Crystal record: Sc2NbB6 (P6/mmm)

The starting structure is a calculated one from the Alexandria database (agm005607200).

Structure relaxed by r2SCAN in our DFT code. Also run on that structure: RPA@r2SCAN (VASP). Relaxed separately: PBEsol (our DFT code).

Computing times, on virtual CPUs of a shared AMD EPYC server
Method | k-points | One run
r2SCAN (our DFT code) | 7×7×9 | 20 s on 1 CPU
PBEsol (our DFT code) | 7×7×9 | 12 s on 1 CPU
OFR2 (VASP) | 7×7×9 | not given
r2SCAN+rVV10 (VASP) | 7×7×9 | not given
HSE06 (our DFT code) | 7×7×9 | 29 s on 4 CPUs
RPA@r2SCAN (VASP) | n/a | not given
PBEsol+DMFT (w2dynamics) | 16×12×12 | not given
One run is the wall time to compute the 9-atom cell from scratch, at fixed geometry with those k-points, plus any analysis of its bands, orbitals and charges, which differs between methods. The RPA's time for a cell covers about twenty starts of its program, on the primitive cell and several k-meshes, which count as one run. DMFT's k-points and times are for primitive cells, which can have fewer atoms, and one run covers its bands and all the iterations of its loop.

The RPA's numerical error is about 5 meV per atom in a crystal with a clear gap and 15 in one without, or at times three times that, so it doesn't resolve smaller differences. The resistivity is only the part that phonons cause in a perfect, ordered crystal, by the Boltzmann equation with harmonic phonons and no thermal expansion. In tests, half of 74 compounds measured 1.1 to 2 times r2SCAN's value, or 1.2 to 2.1 times PBEsol's, in part from their defects. A quarter measured more, carbides often several times as much, and a few about a third less than was computed. The mean over directions is the inverse of the mean conductivity, and is near a polycrystal's value.

The crystal is hexagonal (P6/mmm). Its primitive cell in fractional coordinates:
a, b, c = 5.393, 5.393, 3.436 Å; α, β, γ = 90°, 90°, 120°
B 0.331 0 0.5
B 0.669 0 0.5
B 0.331 0.331 0.5
B 0.669 0.669 0.5
B 0 0.331 0.5
B 0 0.669 0.5
Sc 0.3333 0.6667 0
Sc 0.6667 0.3333 0
Nb 0 0 0

Property | r2SCAN | PBEsol | RPA@r2SCAN
Formation energy (eV/atom) | −0.965 | −0.964 | −0.932
Volume per atom (Å³) | 9.62 | 9.42 | n/a
Resistivity from phonons at 300 K (mean over directions), in μΩ cm | 8.8 | 7.8 | n/a
Bulk modulus (GPa) | n/a | 236 | n/a

It has no band gap in r2SCAN, and the states at the Fermi level are mainly Sc d, B p and Nb d. It has none in HSE06 either. Dynamical mean-field theory (PBEsol+DMFT in w2dynamics; U = 3 eV and J = 0.48 eV on Nb d) describes the paramagnet at 600 K. Such results depend on U and J. The paramagnet is a Fermi liquid. It has a mass enhancement of 1.0 and no large unscreened d moment.

At 0 K, r2SCAN finds no imaginary vibration in a supercell of 144 atoms.